Relaxed structures: MnSb2F12

A uniaxial stress strained a sheet of MnSb2F12 in its plane, at right angles to a shortest lattice vector. Positive strain is tensile. The atoms and the rest of the lattice relaxed, so that the only stress is the imposed one.

A sheet of MnSb2F12, -0.75% uniaxial strain in its plane, at right angles to a shortest lattice vector, spin-polarized, relaxed in r2SCAN:
15
Lattice="0.0101 5.1227 0 -4.8937 -2.5388 0 0 0 20.5271" pbc="T T F"
F -3.614 0.463 6.559
F -0.836 4.651 7.179
F -3.17 2.903 7.806
Sb -4.242 1.393 8.026
F -0.359 2.382 8.62
F -2.829 0.676 9.162
F -0.026 4.734 9.683
Mn -1.143 1.309 10.264
F -2.251 3.007 10.844
F -4.352 -0.596 11.365
F -1.928 0.237 11.907
Sb -2.939 -1.313 12.501
F -4 2.3 12.721
F -1.441 3.091 13.349
F -3.567 -0.383 13.968

A sheet of MnSb2F12, -0.75% uniaxial strain in its plane, at right angles to a shortest lattice vector, spin-polarized, relaxed in PBEsol:
15
Lattice="0.007 5.3305 0 -4.8864 -2.639 0 0 0 20.5271" pbc="T T F"
F -3.656 0.414 6.581
F -0.934 4.696 7.099
F -3.257 2.965 7.635
Sb -4.297 1.449 7.988
F -0.383 2.539 8.707
F -2.842 0.831 9.164
F -0.089 5.006 9.604
Mn -1.143 1.363 10.264
F -2.19 3.051 10.923
F -4.33 -0.743 11.363
F -1.903 0.187 11.821
Sb -2.876 -1.362 12.539
F -3.908 2.453 12.892
F -1.345 3.36 13.428
F -3.516 -0.327 13.946

A sheet of MnSb2F12, +0.75% uniaxial strain in its plane, at right angles to a shortest lattice vector, spin-polarized, relaxed in r2SCAN:
15
Lattice="0.008 5.0968 0 -4.9665 -2.5247 0 0 0 20.5271" pbc="T T F"
F -3.657 0.468 6.579
F -0.811 4.636 7.199
F -3.22 2.905 7.834
Sb -4.289 1.393 8.048
F -0.341 2.368 8.631
F -2.871 0.677 9.177
F -0.016 4.711 9.702
Mn -1.161 1.303 10.264
F -2.298 2.992 10.825
F -4.418 -0.596 11.35
F -1.981 0.239 11.896
Sb -3 -1.311 12.479
F -4.062 2.273 12.693
F -1.504 3.067 13.329
F -3.632 -0.386 13.948

A sheet of MnSb2F12, +0.75% uniaxial strain in its plane, at right angles to a shortest lattice vector, spin-polarized, relaxed in PBEsol:
15
Lattice="0 5.2857 0 -4.9567 -2.6104 0 0 0 20.5271" pbc="T T F"
F -3.688 0.438 6.597
F -0.903 4.679 7.12
F -3.304 2.976 7.691
Sb -4.341 1.451 8.013
F -0.367 2.506 8.704
F -2.886 0.823 9.182
F -0.088 4.954 9.633
Mn -1.162 1.353 10.264
F -2.236 3.038 10.894
F -4.395 -0.727 11.345
F -1.957 0.2 11.823
Sb -2.94 -1.355 12.514
F -3.977 2.406 12.836
F -1.421 3.313 13.407
F -3.592 -0.342 13.93

A sheet of MnSb2F12, +1.5% uniaxial strain in its plane, at right angles to a shortest lattice vector, spin-polarized, relaxed in r2SCAN:
15
Lattice="0.0072 5.0858 0 -5.0031 -2.5187 0 0 0 20.5271" pbc="T T F"
F -3.682 0.47 6.589
F -0.8 4.631 7.209
F -3.246 2.906 7.847
Sb -4.315 1.393 8.059
F -0.333 2.362 8.638
F -2.893 0.679 9.184
F -0.012 4.702 9.712
Mn -1.17 1.3 10.264
F -2.321 2.984 10.815
F -4.451 -0.596 11.343
F -2.007 0.239 11.889
Sb -3.029 -1.311 12.468
F -4.091 2.262 12.68
F -1.533 3.056 13.318
F -3.662 -0.388 13.939

A sheet of MnSb2F12, +1.5% uniaxial strain in its plane, at right angles to a shortest lattice vector, spin-polarized, relaxed in PBEsol:
15
Lattice="-0.0014 5.2694 0 -4.9929 -2.601 0 0 0 20.5271" pbc="T T F"
F -3.709 0.443 6.605
F -0.89 4.67 7.129
F -3.329 2.978 7.709
Sb -4.365 1.451 8.025
F -0.359 2.495 8.708
F -2.908 0.821 9.19
F -0.085 4.937 9.644
Mn -1.171 1.349 10.264
F -2.258 3.031 10.883
F -4.427 -0.723 11.337
F -1.983 0.204 11.82
Sb -2.97 -1.353 12.503
F -4.007 2.389 12.818
F -1.454 3.298 13.398
F -3.626 -0.345 13.922

A sheet of MnSb2F12, +1.5% uniaxial strain in its plane, at right angles to a shortest lattice vector, other dimensions held, spin-polarized, relaxed in r2SCAN:
15
Lattice="0.0081 5.1081 0 -5.0036 -2.5304 0 0 0 20.5271" pbc="T T F"
F -3.685 0.472 6.594
F -0.805 4.644 7.211
F -3.252 2.913 7.845
Sb -4.319 1.399 8.062
F -0.334 2.379 8.644
F -2.895 0.688 9.187
F -0.016 4.726 9.712
Mn -1.17 1.306 10.264
F -2.316 2.994 10.815
F -4.448 -0.606 11.34
F -2.006 0.233 11.883
Sb -3.025 -1.318 12.466
F -4.083 2.277 12.682
F -1.527 3.076 13.316
F -3.659 -0.391 13.933

A sheet of MnSb2F12, +1.5% uniaxial strain in its plane, at right angles to a shortest lattice vector, other dimensions held, spin-polarized, relaxed in PBEsol:
15
Lattice="0.0011 5.3015 0 -4.9942 -2.6193 0 0 0 20.5271" pbc="T T F"
F -3.713 0.433 6.615
F -0.897 4.678 7.123
F -3.339 2.981 7.691
Sb -4.371 1.454 8.023
F -0.359 2.52 8.72
F -2.911 0.838 9.193
F -0.089 4.975 9.634
Mn -1.17 1.357 10.264
F -2.25 3.041 10.893
F -4.424 -0.744 11.334
F -1.982 0.195 11.807
Sb -2.964 -1.36 12.504
F -3.995 2.416 12.836
F -1.443 3.338 13.405
F -3.622 -0.338 13.912
